Relaxed structures: Sr2SnO4

In Sr2SnO4, one O atom in 16 (4-fold site) was replaced by H, As or Br. All runs used one cell of 28 atoms, in which the atoms and the lattice relaxed.

H substituting for O (4-fold site) in Sr2SnO4 (Cmce), 1 in 16, relaxed in r2SCAN:
28
Lattice="2.8154 6.3594 0.0306 -5.6377 0.0319 5.7692 5.745 -0.0239 5.8736" pbc="T T T"
O 1.255 0.18 1.602
O -0.023 4.317 2.617
Sr 2.839 4.438 2.791
Sn -2.805 0.022 2.893
Sr -0.071 1.916 2.954
Sn 5.667 6.335 2.962
O 2.895 2.068 3.22
O 1.614 6.142 4.209
O -1.238 6.158 4.535
H 4.411 6.198 4.524
O 0.122 2.104 5.515
O 5.779 2.046 5.617
Sr -2.851 1.892 5.714
Sn 0.085 0.015 5.837
Sr 2.857 1.914 5.794
Sr 0.111 4.497 5.905
Sn 8.553 6.333 5.902
Sr 5.794 4.443 5.961
O -2.912 4.312 6.052
O 2.9 4.273 6.147
O -1.504 0.209 7.112
O 4.154 0.201 7.136
O 1.347 0.232 7.502
O -0.016 4.274 8.476
Sr 2.967 4.48 8.711
Sr -0.012 1.887 8.83
O 3.023 2.06 9.05
O 1.616 6.168 10.09

H substituting for O (4-fold site) in Sr2SnO4 (Cmce), 1 in 16, relaxed in PBEsol:
28
Lattice="2.801 6.3005 0.0316 -5.639 0.0458 5.7814 5.7463 -0.0364 5.8861" pbc="T T T"
O 1.229 0.227 1.624
O -0.055 4.272 2.58
Sr 2.848 4.391 2.778
Sn -2.801 0.031 2.902
Sr -0.092 1.902 2.982
Sn 5.649 6.268 2.966
O 2.925 2.053 3.273
O 1.627 6.045 4.204
O -1.23 6.058 4.57
H 4.414 6.109 4.555
O 0.18 2.096 5.48
O 5.796 2.025 5.571
Sr -2.9 1.884 5.719
Sr 2.83 1.902 5.792
Sn 0.09 0.019 5.856
Sr 0.138 4.456 5.927
Sn 8.534 6.259 5.912
Sr 5.802 4.391 5.983
O -2.963 4.269 6.106
O 2.877 4.226 6.215
O 4.127 0.234 7.123
O -1.527 0.26 7.103
O 1.327 0.272 7.548
O -0.087 4.231 8.441
Sr 3.002 4.433 8.729
Sr -0.059 1.878 8.855
O 3.06 2.047 9.124
O 1.614 6.057 10.089

As substituting for O (4-fold site) in Sr2SnO4 (Cmce), 1 in 16, spin-polarized, relaxed in r2SCAN:
28
Lattice="2.9934 6.2023 0.0424 -5.8854 -0.0059 5.918 6.0483 0.0098 6.0766" pbc="T T T"
O -1.425 0.16 1.52
Sr 2.538 4.17 2.615
O 0.025 4.199 2.819
Sr -0.016 1.693 3.1
O 2.517 1.919 3.358
As 4.467 4.828 4.509
O 4.583 0.17 4.586
O 1.419 6.131 4.604
O 0.307 1.993 5.567
Sr -2.964 1.758 5.773
Sn -5.826 0.054 5.91
Sr 2.966 1.918 5.89
O 6.356 2.071 6.013
O -2.975 4.196 6.042
Sr 0.12 4.368 6.007
Sn 0.014 0.069 6.116
Sr 6.433 4.39 6.425
O 2.676 4.284 6.558
O -1.231 6.174 7.305
O -1.334 0.723 7.546
O 1.601 0.248 7.564
O 0.66 4.275 8.549
Sn -2.778 0.034 8.854
Sr 3.155 4.456 9.038
Sn 3.07 0.07 9.051
Sr 0.274 1.959 9.229
O 3.11 2.078 9.311
O 4.577 6.089 10.493

As substituting for O (4-fold site) in Sr2SnO4 (Cmce), 1 in 16, spin-polarized, relaxed in PBEsol (doubtful):
28
Lattice="2.9822 6.1474 0.0569 -5.8394 -0.0034 5.9055 6.0546 0.0097 6.1168" pbc="T T T"
Sr 2.554 4.161 2.639
O 0.054 4.138 2.779
Sr 0.009 1.682 3.126
O 2.51 1.936 3.4
As 4.486 4.755 4.546
O 4.581 0.156 4.62
O 1.455 6.045 4.603
O 0.33 1.988 5.562
Sr -2.922 1.747 5.766
Sn -5.78 0.063 5.894
Sr 2.949 1.898 5.894
O 6.399 2.07 5.977
Sr 0.136 4.334 6.04
Sn 0.045 0.062 6.137
O -2.944 4.147 6.084
Sr 6.454 4.358 6.465
O 2.654 4.226 6.614
O -4.184 -0.001 7.262
O 4.643 0.212 7.629
O 1.624 0.263 7.597
O -1.302 0.759 7.559
O 0.689 4.225 8.561
Sn -2.746 0.048 8.865
Sn 3.103 0.064 9.083
Sr 3.17 4.415 9.065
Sr 0.327 1.933 9.261
O 3.124 2.07 9.39
O 4.614 5.96 10.54

Br substituting for O (4-fold site) in Sr2SnO4 (Cmce), 1 in 16, relaxed in r2SCAN:
28
Lattice="3.0524 6.1474 -0.02 -6.1162 -0.0128 6.1584 6.0271 0.0172 6.0708" pbc="T T T"
O 0.069 4.055 2.727
Sr 2.543 4.101 2.655
Sr -0.041 1.656 3.191
O 2.507 1.895 3.535
Br 4.449 5.063 4.47
O 4.529 0.037 4.563
O -1.554 5.872 4.555
O 1.385 6.034 4.699
O 0.259 1.921 5.637
O 6.352 2.1 5.744
Sr -3.206 1.734 5.882
Sr 2.831 1.882 6.041
Sn -6.055 0.042 6.133
Sr -0.018 4.281 6.19
Sn -0.25 0.083 6.345
O -3.186 4.103 6.385
Sr 6.428 4.386 6.353
O 2.558 4.239 6.676
O -4.438 0.098 7.539
O 1.448 0.177 7.636
O 4.544 0.22 7.643
O -1.512 0.917 7.739
O 0.475 4.277 8.666
Sn -2.891 0.112 9.016
Sr 2.989 4.385 9.115
Sn 5.986 6.149 9.15
Sr 0.219 1.955 9.373
O 2.847 2.041 9.47

Br substituting for O (4-fold site) in Sr2SnO4 (Cmce), 1 in 16, relaxed in PBEsol:
28
Lattice="3.0526 6.0893 -0.0143 -6.1052 -0.0127 6.1364 6.0418 0.0156 6.0746" pbc="T T T"
O 0.102 3.996 2.695
Sr 2.55 4.082 2.67
Sr -0.007 1.633 3.188
O 2.503 1.893 3.554
Br 4.47 4.991 4.483
O 4.542 0.031 4.563
O -1.539 5.761 4.552
O 1.405 5.972 4.683
O 0.292 1.916 5.612
O 6.397 2.087 5.716
Sr -3.208 1.716 5.866
Sr 2.825 1.856 6.028
Sn -6.045 0.04 6.112
Sr 0.005 4.241 6.189
Sn -0.238 0.085 6.33
O -3.199 4.05 6.401
Sr 6.455 4.345 6.355
O 2.559 4.18 6.671
O -4.433 0.105 7.53
O 1.457 0.178 7.629
O 4.555 0.25 7.639
O -1.5 0.947 7.719
O 0.496 4.224 8.643
Sn -2.873 0.118 8.998
Sr 2.991 4.344 9.096
Sn 6.005 6.087 9.146
Sr 0.244 1.933 9.362
O 2.826 2.034 9.487
